Relaxed structures: Ir2ZnGa

One point defect at a time was put into Ir2ZnGa: Ir-on-Zn antisite; Ga vacancy; Ir vacancy. The perfect cell has 32 atoms. Its lattice was held, and the atoms relaxed.

Ir2ZnGa (Fm-3m), relaxed in r2SCAN:
{"group": "Fm-3m", "cell": {"a": 6.017}, "sites": [["Ga", "4b", 0, 0, 0.5], ["Ir", "8c", 0.25, 0.25, 0.25], ["Zn", "4a", 0, 0, 0]]}

Ir2ZnGa (Fm-3m), relaxed in r2SCAN+SOC:
{"group": "Fm-3m", "cell": {"a": 6.017}, "sites": [["Ga", "4b", 0, 0, 0.5], ["Ir", "8c", 0.25, 0.25, 0.25], ["Zn", "4a", 0, 0, 0]]}

A neutral Ir-on-Zn antisite in Ir2ZnGa (Fm-3m), 32-atom cell, relaxed in r2SCAN:
{"group": "Fm-3m", "cell": {"a": 12.033}, "sites": [["Ga", "8c", 0.25, 0.25, 0.25], ["Ga", "24e", 0, 0, 0.2511], ["Ir", "4a", 0, 0, 0], ["Ir", "32f", 0.1252, 0.1252, 0.1252], ["Ir", "32f", 0.1258, 0.1258, 0.3742], ["Zn", "4b", 0, 0, 0.5], ["Zn", "24d", 0, 0.25, 0.25]]}

A neutral Ir-on-Zn antisite in Ir2ZnGa (Fm-3m), 32-atom cell, relaxed in PBEsol:
{"group": "Fm-3m", "cell": {"a": 11.999}, "sites": [["Ga", "8c", 0.25, 0.25, 0.25], ["Ga", "24e", 0, 0, 0.2509], ["Ir", "4a", 0, 0, 0], ["Ir", "32f", 0.1252, 0.1252, 0.1252], ["Ir", "32f", 0.1258, 0.1258, 0.3742], ["Zn", "4b", 0, 0, 0.5], ["Zn", "24d", 0, 0.25, 0.25]]}

A neutral Ir-on-Zn antisite in Ir2ZnGa (Fm-3m), 32-atom cell, relaxed in r2SCAN+SOC:
{"group": "Fm-3m", "cell": {"a": 12.035}, "sites": [["Ga", "8c", 0.25, 0.25, 0.25], ["Ga", "24e", 0, 0, 0.2511], ["Ir", "4a", 0, 0, 0], ["Ir", "32f", 0.1252, 0.1252, 0.1252], ["Ir", "32f", 0.1257, 0.1257, 0.3743], ["Zn", "4b", 0, 0, 0.5], ["Zn", "24d", 0, 0.25, 0.25]]}

A neutral Ga vacancy in Ir2ZnGa (Fm-3m), 32-atom cell, relaxed in r2SCAN:
{"group": "Fm-3m", "cell": {"a": 12.033}, "sites": [["Ga", "4a", 0, 0, 0], ["Ga", "24d", 0, 0.25, 0.25], ["Ir", "32f", 0.1241, 0.1241, 0.1241], ["Ir", "32f", 0.1251, 0.1251, 0.3749], ["Zn", "8c", 0.25, 0.25, 0.25], ["Zn", "24e", 0, 0, 0.2551]]}

A neutral Ga vacancy in Ir2ZnGa (Fm-3m), 32-atom cell, relaxed in PBEsol:
{"group": "Fm-3m", "cell": {"a": 11.999}, "sites": [["Ga", "4a", 0, 0, 0], ["Ga", "24d", 0, 0.25, 0.25], ["Ir", "32f", 0.1241, 0.1241, 0.1241], ["Ir", "32f", 0.1248, 0.1248, 0.3752], ["Zn", "8c", 0.25, 0.25, 0.25], ["Zn", "24e", 0, 0, 0.2547]]}

A neutral Ga vacancy in Ir2ZnGa (Fm-3m), 32-atom cell, relaxed in r2SCAN+SOC:
{"group": "Fm-3m", "cell": {"a": 12.035}, "sites": [["Ga", "4a", 0, 0, 0], ["Ga", "24d", 0, 0.25, 0.25], ["Ir", "32f", 0.1241, 0.1241, 0.1241], ["Ir", "32f", 0.1251, 0.1251, 0.3749], ["Zn", "8c", 0.25, 0.25, 0.25], ["Zn", "24e", 0, 0, 0.2551]]}

A neutral Ir vacancy in Ir2ZnGa (Fm-3m), 32-atom cell, relaxed in r2SCAN:
{"group": "F-43m", "cell": {"a": 12.033}, "sites": [["Ga", "16e", 0.1225, 0.1225, 0.8775], ["Ga", "16e", 0.126, 0.126, 0.374], ["Ir", "4b", 0, 0, 0.5], ["Ir", "4c", 0.25, 0.25, 0.25], ["Ir", "4d", 0.25, 0.25, 0.75], ["Ir", "24f", 0, 0, 0.2513], ["Ir", "24g", 0.0006, 0.25, 0.25], ["Zn", "16e", 0.1196, 0.3804, 0.3804], ["Zn", "16e", 0.1256, 0.1256, 0.6256]]}

A neutral Ir vacancy in Ir2ZnGa (Fm-3m), 32-atom cell, relaxed in PBEsol:
{"group": "F-43m", "cell": {"a": 11.999}, "sites": [["Ga", "16e", 0.1221, 0.1221, 0.8779], ["Ga", "16e", 0.126, 0.126, 0.374], ["Ir", "4b", 0, 0, 0.5], ["Ir", "4c", 0.25, 0.25, 0.25], ["Ir", "4d", 0.25, 0.25, 0.75], ["Ir", "24f", 0, 0, 0.2518], ["Ir", "24g", 0.0006, 0.25, 0.25], ["Zn", "16e", 0.1196, 0.1196, 0.1196], ["Zn", "16e", 0.1257, 0.1257, 0.6257]]}

A neutral Ir vacancy in Ir2ZnGa (Fm-3m), 32-atom cell, relaxed in r2SCAN+SOC:
{"group": "F-43m", "cell": {"a": 12.035}, "sites": [["Ga", "16e", 0.1227, 0.3773, 0.6227], ["Ga", "16e", 0.1261, 0.1261, 0.3739], ["Ir", "4b", 0, 0, 0.5], ["Ir", "4c", 0.25, 0.25, 0.25], ["Ir", "4d", 0.25, 0.25, 0.75], ["Ir", "24f", 0, 0, 0.2513], ["Ir", "24g", 0.0007, 0.25, 0.25], ["Zn", "16e", 0.1197, 0.1197, 0.1197], ["Zn", "16e", 0.1257, 0.1257, 0.6257]]}
